Relaxed structures: CsYIn2Cl6

One point defect at a time was put into CsYIn2Cl6: In vacancy (site 1 of 2); Y-on-In antisite (site 2 of 2). The perfect cell has 30 atoms. Its lattice was held, and the atoms relaxed.

CsYIn2Cl6 (R3), relaxed in r2SCAN (VASP):
{"group": "R3", "cell": {"a": 8.019, "c": 19.03}, "sites": [["Cl", "9b", 0.0323, 0.7638, 0.395], ["Cl", "9b", 0.0352, 0.4102, 0.2252], ["Cs", "3a", 0, 0, 0.0114], ["In", "3a", 0, 0, 0.2754], ["In", "3a", 0, 0, 0.7912], ["Y", "3a", 0, 0, 0.4873]]}

A neutral In vacancy (site 1 of 2) in CsYIn2Cl6 (R3), 30-atom cell, spin-polarized, relaxed in r2SCAN (VASP):
29
Lattice="-8.0191 0 0 4.0096 -6.9448 0 0 0 19.0299" pbc="T T T"
In 0 -4.63 0.788
Cl -5.288 -4.218 2.788
Cl -1.722 -2.47 2.788
Cl -5.019 -0.256 2.788
In 0 0 3.916
Y -4.01 -2.315 4.012
Cs 0 -4.63 5.188
Cl -3.376 -4.26 5.789
Cl -6.01 -1.891 5.789
Cl -2.642 -0.794 5.789
In -4.01 -2.315 7.815
Cl -1.695 -6.266 8.561
Cl 2.264 -5.279 8.561
Cl -0.569 -2.344 8.561
In 0 -4.63 9.94
Y 0 0 10.035
Cl 1.932 -6.544 11.572
Cl -2.624 -5.346 11.572
Cl 0.692 -2 11.572
Cs -4.01 -2.315 12.303
Cl -0.479 -6.892 14.763
Cl 2.199 -3.914 14.763
Cl -1.72 -3.083 14.763
Cs 0 0 15.196
Y 0 -4.63 16.078
In -4.01 -2.315 16.819
Cl 1.444 -6.165 17.681
Cl -2.052 -5.113 17.681
Cl 0.607 -2.611 17.681

A neutral In vacancy (site 1 of 2) in CsYIn2Cl6 (R3), 30-atom cell, spin-polarized, relaxed in PBEsol (VASP):
29
Lattice="-7.7729 0 0 3.8864 -6.7315 0 0 0 19.9228" pbc="T T T"
In 0 -4.488 0.93
Cl -5.282 -4.055 2.937
Cl -1.62 -2.547 2.937
Cl -4.757 -0.129 2.937
Y -3.886 -2.244 4.145
In 0 0 4.059
Cs 0 -4.488 5.513
Cl -3.37 -4.219 5.883
Cl -5.855 -1.704 5.883
Cl -2.434 -0.809 5.883
In -3.886 -2.244 7.967
Cl -1.683 -6.157 8.852
Cl 2.287 -5.11 8.852
Cl -0.604 -2.196 8.852
Y 0 0 10.291
In 0 -4.488 10.383
Cl 1.764 -6.28 11.841
Cl -2.434 -5.119 11.841
Cl 0.67 -2.064 11.841
Cs -3.886 -2.244 13.188
Cl -0.547 -6.663 15.646
Cl 2.157 -3.874 15.646
Cl -1.611 -2.926 15.646
Cs 0 0 16.411
Y 0 -4.488 17.025
In -3.886 -2.244 17.719
Cl 1.298 -6.129 18.613
Cl -2.071 -4.791 18.613
Cl 0.773 -2.542 18.613

A neutral Y-on-In antisite (site 2 of 2) in CsYIn2Cl6 (R3), 30-atom cell, spin-polarized, relaxed in r2SCAN (VASP):
30
Lattice="-8.0191 0 0 4.0096 -6.9448 0 0 0 19.0299" pbc="T T T"
In 0 -4.63 1.401
Cl -4.866 -4.514 2.14
Cl -1.676 -1.957 2.14
Cl -5.486 -0.473 2.14
Y 0 0 3.414
Y -4.01 -2.315 3.654
Cl -2.972 -4.684 4.712
Cl -6.58 -2.029 4.712
Cl -2.477 -0.231 4.712
Cs 0 -4.63 6.295
In -4.01 -2.315 7.192
Cl -1.77 -6.75 8.392
Cl 2.721 -5.103 8.392
Cl -0.951 -2.037 8.392
Y 0 0 9.726
In 0 -4.63 10.306
Cl 1.968 -6.735 11.486
Cl -2.807 -5.282 11.486
Cl 0.839 -1.873 11.486
Cs -4.01 -2.315 12.656
In 0 0 13.733
Cl -0.993 -6.635 14.967
Cl 2.233 -4.487 14.967
Cl -1.24 -2.768 14.967
Y 0 -4.63 16.342
In -4.01 -2.315 16.791
Cl 0.665 -6.559 18.089
Cl -2.003 -4.241 18.089
Cl 1.339 -3.089 18.089
Cs 0 0 18.313

A neutral Y-on-In antisite (site 2 of 2) in CsYIn2Cl6 (R3), 30-atom cell, spin-polarized, relaxed in PBEsol (VASP):
30
Lattice="-7.7729 0 0 3.8864 -6.7315 0 0 0 19.9228" pbc="T T T"
In 0 -4.488 1.242
Cl -4.698 -4.42 2.317
Cl -1.596 -1.859 2.317
Cl -5.365 -0.453 2.317
Y 0 0 3.629
Y -3.886 -2.244 3.905
Cl -2.886 -4.589 4.971
Cl -6.418 -1.937 4.971
Cl -2.355 -0.205 4.971
Cs 0 -4.488 6.718
In -3.886 -2.244 7.386
Cl -1.673 -6.588 8.866
Cl 2.655 -4.887 8.866
Cl -0.982 -1.988 8.866
Y 0 0 10.222
In 0 -4.488 10.65
Cl 1.862 -6.52 11.966
Cl -2.691 -5.084 11.966
Cl 0.829 -1.859 11.966
Cs -3.886 -2.244 13.343
In 0 0 14.214
Cl -1.043 -6.435 15.708
Cl 2.208 -4.417 15.708
Cl -1.165 -2.611 15.708
Y 0 -4.488 17.09
In -3.886 -2.244 17.372
Cl 0.602 -6.416 18.838
Cl -1.97 -4.045 18.838
Cl 1.369 -3.003 18.838
Cs 0 0 19.452
